Crystal record: ThCu2Si2 (P4/nmm)

This crystal was derived from ThCu2Sn2 (P4/nmm) by replacing Sn by Si.

We optimised the atoms and lattice with plane-wave r2SCAN in our DFT code, keeping the symmetry. For comparison we relaxed it with PBEsol (our DFT code) and the machine-learned potential PET-MAD-S 1.6.

Computing times, on virtual CPUs of a shared Intel Xeon (Granite Rapids) server
Method | k-points | One run
r2SCAN (our DFT code) | 7×7×3 | 72 s on 1 CPU
r2SCAN (VASP) | 7×7×3 | not given
PBEsol (our DFT code) | 7×7×3 | 31 s on 1 CPU
r2SCAN+SOC (our DFT code) | 7×7×3 | 79 s on 8 CPUs
PET-MAD-S 1.6 | n/a | under 1 s on 1 CPU
One run is the wall time to compute the 10-atom cell from scratch, at fixed geometry with those k-points, plus any analysis of its bands, orbitals and charges, which differs between methods.

The density of states is a broadened average over interpolated bands, and can be 20% or more from the value at the Fermi level itself.

The crystal is tetragonal (P4/nmm). Its primitive cell in extended XYZ format, in Å:
10
Lattice="-4.1275 0 0 0 -4.1275 0 0 0 9.7266" pbc="T T T"
Cu 0 0 0
Cu -2.064 -2.064 0
Cu -2.064 0 3.636
Cu 0 -2.064 6.091
Si -2.064 0 1.255
Si 0 0 4.863
Si -2.064 -2.064 4.863
Si 0 -2.064 8.472
Th 0 -2.064 2.402
Th -2.064 0 7.325

Property | r2SCAN | PBEsol | PET-MAD-S 1.6
Formation energy (eV/atom) | −0.559 | −0.598 | −0.538
Volume per atom (Å³) | 16.57 | 16.21 | 16.48
Bulk modulus (GPa) | n/a | 141 | 118
Density of states at E_F (states/eV per atom) | 0.25 | 0.29 | n/a
Shear modulus (GPa) | n/a | 70 | 42
Debye temperature from elasticity (K) | n/a | 375 | 296

It has no band gap in r2SCAN.

At 0 K, PBEsol finds no imaginary vibration at the zone centre.